MgAuF5 (P-1)

The starting structure is a calculated one, made by putting other elements into a structure from the Materials Project or the Crystallography Open Database and relaxing it with the learned potential PET-OMat.

Method
Structure relaxed by PBEsol in the program VASP. Relaxed separately: the hybrid HSE06 (VASP), the machine-learned potential PET-MAD-S 1.6 and r2SCAN (VASP).

Computing times, on virtual CPUs of a shared Intel Xeon server
Method | k-points | One run
PBEsol (VASP) | 8×6×5 | 3.8 min on 1 CPU
r2SCAN (VASP) | 8×6×5 | 2.2 min on 4 CPUs
v2-sregTM (VASP) | 8×6×5 | 3.6 min on 2 CPUs
r2SCANh (VASP) | 4×3×3 | 82 s on 8 CPUs
HSE06 (VASP) | 4×3×3 | 2.2 min on 16 CPUs
RPA@r2SCAN (VASP) | n/a | 67 min on 16 CPUs
PET-MAD-S 1.6 | n/a | under 1 s on 1 CPU
One run is the wall time to compute the 7-atom cell from scratch, at fixed geometry with those k-points, plus any analysis of its bands, orbitals and charges, which differs between methods. Semilocal runs correct the energies, forces and stresses of HSE06 (VASP) for a coarse k-mesh, and a single run's time leaves them out. The RPA's time for a cell covers about twenty starts of its program, on the primitive cell and several k-meshes, which count as one run.

The HSE06 k-mesh is coarse, which can put its gap about 0.05 eV off.

Structure
{"space_group": "P-1 (No. 2)", "abc_angstrom": [3.806, 5.015, 5.416], "angles": [91.53, 98.01, 108.45], "sites": [["F", "1d", 0.5, 0, 0], ["F", "2i", 0.1325, 0.3581, 0.8148], ["F", "2i", 0.1888, 0.2374, 0.3355], ["Mg", "1a", 0, 0, 0], ["Au", "1g", 0, 0.5, 0.5]]}

Mg has 6 F at 1.90 to 2.05 Å; Au has 4 F at 1.93 to 1.94 Å.

Properties
Property | Method and value
Band gap (eV) | PBEsol gives 2.16, HSE06 gives 4.37, r2SCAN gives 2.58
Formation energy (eV/atom) | PBEsol gives −2.104, HSE06 gives −2.188, PET-MAD-S 1.6 gives −2.313, r2SCAN gives −2.322
Volume per atom (Å³) | PBEsol gives 13.83, HSE06 gives 14.34, PET-MAD-S 1.6 gives 13.64, r2SCAN gives 13.47
Mean static permittivity | PBEsol gives 5.0
Bulk modulus (GPa) | PBEsol gives 34, PET-MAD-S 1.6 gives 42, r2SCAN gives 41
Mean electronic permittivity | PBEsol gives 2.62
Shear modulus (GPa) | PBEsol gives 20, PET-MAD-S 1.6 gives 22, r2SCAN gives 24

In PBEsol the gap is indirect; the valence edge is mainly F p and Au d; the conduction edge is mainly Au d and F p.

Stability
At 0 K, PBEsol finds no imaginary vibration at the zone centre. The RPA's numerical error is about 5 meV per atom in a crystal with a clear gap and 15 in one without, or at times three times that, so it doesn't resolve smaller differences. In RPA@r2SCAN (VASP), at the PBEsol geometry and so with some strain energy, this crystal's formation energy from the elements is −2.167 eV/atom.